Crystal record: HfSbTe4 (C2/m)

This crystal was derived from HfSbS4 (C2/m) by replacing S by Te.

How was it computed?
Structure relaxed by r2SCAN+D3(BJ) in the program VASP. Also run on that structure: the hybrid HSE06+D3(BJ) (VASP) and RPA@r2SCAN (VASP). Relaxed separately: rev-vdW-DF2 (VASP).

Computing times, on virtual CPUs of a shared Intel Xeon server
Method | k-points | One run
r2SCAN+D3(BJ) (VASP) | 10×6×10 | 4.9 min on 4 CPUs
rev-vdW-DF2 (VASP) | 10×6×10 | 2.8 min on 4 CPUs
HSE06+D3(BJ) (VASP) | 8×6×8 | 26 min on 16 CPUs
RPA@r2SCAN (VASP) | n/a | 4 h on 16 CPUs
One run is the wall time to compute the 6-atom cell from scratch, at fixed geometry with those k-points, plus any analysis of its bands, orbitals and charges, which differs between methods. HSE06+D3(BJ) (VASP) takes its exact exchange from every second k-point along each axis. The RPA's time for a cell covers about twenty starts of its program, on the primitive cell and several k-meshes, which count as one run.

The RPA's numerical error is about 5 meV per atom in a crystal with a clear gap and 15 in one without, or at times three times that, so it doesn't resolve smaller differences. HSE06+D3(BJ) tends to make a metal's bands too wide and its moments too large, so a GGA is often nearer to measurement. The density of states is a broadened average over interpolated bands, and can be 20% or more from the value at the Fermi level itself.

Where are the atoms?
The crystal is monoclinic (C2/m). Its primitive cell in fractional coordinates:
a, b, c = 3.942, 7.367, 7.785 Å; α, β, γ = 117.89°, 104.66°, 90°
Te 0.1344 0.821 0.2689
Te 0.8656 0.179 0.7311
Te 0.3703 0.7089 0.7407
Te 0.6297 0.2911 0.2593
Sb 0.5 0.5 0
Hf 0 0 0

What does the calculation predict?
Formation energy (eV/atom): r2SCAN+D3(BJ) gives −0.496, rev-vdW-DF2 gives −0.406, RPA@r2SCAN gives −0.457
Volume per atom (Å³): r2SCAN+D3(BJ) gives 31.91, rev-vdW-DF2 gives 31.44
Density of states at E_F (states/eV per atom): r2SCAN+D3(BJ) gives 0.43, HSE06+D3(BJ) gives 0.32, rev-vdW-DF2 gives 0.45

It has no band gap in r2SCAN+D3(BJ), and the states at the Fermi level are mainly Te p. It has none in HSE06+D3(BJ) either. VdW-DF2 in the program VASP disagrees on the volume per atom, giving 36.73 Å³.